Tb2FeAlO6 (P21/c)

The starting structure is Materials Project mp-1217718.

Method
VASP relaxed the atoms and the lattice in PBE+U, with PBE PAW potentials (O, Al, Fe_pv, Tb_3), a 520 eV cutoff, Gaussian smearing of 0.05 eV, U = 5.3 eV on Fe d and 5×4×3 k-points along the computed cell's own vectors. r2SCAN was run once at that geometry, with no U, from the same starting spins. The spins are collinear and spin–orbit coupling is left out, so no moment has an orbital part. An atom's moment is the part within a sphere round it, so the atoms' moments needn't add up to the cell's. In a test, such moments on V to Ni lay typically 0.2 to 0.4 μB from measured ordered moments. In a test, a search of spin orders like the one below ended with antiparallel spins for three in four known antiferromagnets, and with parallel ones for seven in eight ferromagnets.

Computing times, on virtual CPUs of a shared Intel Xeon server
Method | k-points | Work | Runs | Total CPU time
PBE+U (VASP) | 5×4×3 | 1 cell of 20 atoms, relaxed | 4 | 49 min
r2SCAN (VASP) | 5×4×3 | 1 cell of 20 atoms, fixed geometry | 1 | 40 min
A total includes any relaxation, mostly from another method's geometry, and further runs for band edges, spin states, other properties or references, whose cells and meshes can differ.

The 4f electrons of Tb are frozen in the core, as in Tb³⁺, so no computed moment includes theirs. By Hund's rules the free ion has 9 μB, from spin and orbit together, and a crystal's field can lower that. The PBE+U formation energy is against the pure elements, each relaxed by the same method but with no U on Fe. It includes the fitted corrections of Wang et al. (2021) that the Materials Project uses: −0.687 eV for each O and −2.256 eV for each Fe. In a test on known compounds, such values lay typically 0.05 eV per atom from measured enthalpies, and over 0.18 in one case of ten. It doesn't show whether the crystal is stable against other compounds.

Results
Net spin moment of the 20-atom cell, without the 4f electrons of Tb: PBE+U gives 0.00 μB, r2SCAN gives 0.00 μB
Formation energy: PBE+U gives −3.305 eV/atom
Volume: PBE+U gives 11.10 Å³ per atom

In PBE+U the state given has antiparallel spins that cancel, and a gap at the computed k-points. Its spins started with sizes of 5 μB on Fe. The crystal was first relaxed from a start with parallel spins, and one other pattern of signs was then tried at that geometry. That lay 7 meV per atom of Fe below the first state, so it was relaxed in its turn and is the one given. The first had parallel spins, with a net moment of 10.00 μB for this cell. So small a difference leaves the true order open. The relaxation kept the symmetry of the atoms and their starting spins. Any distortions of under 0.02 Å were then averaged out.

Structure
The crystal is monoclinic (P21/c). Its 20-atom cell in POSCAR format:
Tb2FeAlO6
1.0
5.2897 0 -0.0058
0 5.5284 0
-5.2835 0 7.5939
O Al Fe Tb
12 2 2 4
Direct
0.3566 0.0312 0.7573
0.6434 0.5312 0.7427
0.6434 0.9688 0.2427
0.3566 0.4688 0.2573
0.1562 0.1938 0.9493
0.8438 0.6938 0.5507
0.2547 0.7928 0.4469
0.7453 0.2928 0.0531
0.8438 0.8062 0.0507
0.1562 0.3062 0.4493
0.7453 0.2072 0.5531
0.2547 0.7072 0.9469
0.5 0.5 0.5
0.5 0 0
0 0.5 0
0 0 0.5
0.2338 0.438 0.7498
0.7662 0.938 0.7502
0.7662 0.562 0.2502
0.2338 0.062 0.2498

Spin moments in μB, without the 4f electrons of Tb, in the same order of atoms:
PBE+U: −0.08 0.08 −0.08 0.08 0.08 −0.08 −0.09 0.09 0.08 −0.08 −0.09 0.09 0.00 0.00 4.28 −4.28 0.00 0.00 0.00 0.00
r2SCAN: −0.10 0.10 −0.10 0.10 0.10 −0.10 −0.11 0.11 0.10 −0.10 −0.11 0.11 0.00 0.00 4.12 −4.12 0.00 0.00 0.00 0.00